Relaxed structures: SiC

In SiC, every Si atom was replaced by Ti, Mo or Sn. Each began in the structure of SiC, and the atoms and the lattice relaxed within its symmetry.

SnC (P63mc), relaxed in PBEsol (Quantum ESPRESSO):
{"group": "P6_3mc", "cell": {"a": 3.562, "c": 11.65}, "sites": [["C", "2a", 0, 0, 0.0004], ["C", "2b", "1/3", "2/3", 0.25], ["Sn", "2a", 0, 0, 0.1878], ["Sn", "2b", "1/3", "2/3", 0.4378]]}
